Crystal record: Ti3WIn2 (P4/mmm)

This crystal was built from Ti3TaIn2 (P4/mmm) by replacing Ta by W.

Method
The geometry is from r2SCAN (our DFT code, 500 eV cutoff) under symmetry constraints. Values from PBEsol (our DFT code) follow a separate relaxation.

Computing times, on virtual CPUs of a shared AMD EPYC server
Method | k-points | One run
r2SCAN (our DFT code) | 11×11×4 | 35 s on 1 CPU
PBEsol (our DFT code) | 11×11×4 | 28 s on 1 CPU
r2SCAN+SOC (our DFT code) | 11×11×4 | 60 s on 1 CPU
r2SCAN-L (VASP) | 11×11×4 | not given
HSE06 (our DFT code) | 9×9×3 | 31 s on 4 CPUs
HISS (our DFT code) | 9×9×3 | 32 s on 4 CPUs
One run is the wall time to compute the 6-atom cell from scratch, at fixed geometry with those k-points, plus any analysis of its bands, orbitals and charges, which differs between methods.

The plasma energy is the unscreened one, from the bands' slopes on the Fermi surface, which was sampled on a fine grid of its own, and not on the k-mesh. It is not the plasmon's energy, which is shifted by transitions between bands. Among metals that have been measured, Drude fits to optical data mostly come within 10% of such values for simple and noble metals. They are up to about 40% lower for transition metals and their compounds, and lower still for strongly correlated ones. The mean over directions is a root mean square, and can be far from the value in any one direction: here the values in the basal plane and along c differ by a factor of up to 2.0. Spin-orbit coupling can matter with W: in tests on metals with 5d elements, it lowered the plasma energy by 5% typically and 17% at most. The resistivity is only the part that phonons cause in a perfect, ordered crystal, by the Boltzmann equation with harmonic phonons and no thermal expansion. In tests, half of 74 compounds measured 1.1 to 2 times r2SCAN's value, or 1.2 to 2.1 times PBEsol's, in part from their defects. A quarter measured more, carbides often several times as much, and a few about a third less than was computed. Spin-orbit coupling is left out, and can matter with W: in tests with Ta, W, Re, Ir and Pt, leaving it out put the resistivity 4 to 36% low. The mean over directions is the inverse of the mean conductivity, and is near a polycrystal's value.

Structure
{"space_group": "P4/mmm (No. 123)", "abc_angstrom": [3.266, 3.266, 10.097], "angles": [90, 90, 90], "sites": [["Ti", "1a", 0, 0, 0], ["Ti", "2g", 0, 0, 0.3595], ["In", "2h", 0.5, 0.5, 0.1805], ["W", "1d", 0.5, 0.5, 0.5]]}

Properties
Property | Method and value
Formation energy (eV/atom) | r2SCAN gives −0.223, PBEsol gives −0.207
Volume per atom (Å³) | r2SCAN gives 17.96, PBEsol gives 17.53
Resistivity from phonons at 300 K (mean over directions), in μΩ cm | r2SCAN gives 93.5, PBEsol gives 70.0
Drude plasma energy (mean over directions), in eV | r2SCAN gives 2.35, PBEsol gives 2.43

It has no band gap in r2SCAN, and the states at the Fermi level are mainly Ti d. It has none in HSE06 or HISS either.

Stability
At 0 K, r2SCAN finds no imaginary vibration in a supercell of 192 atoms.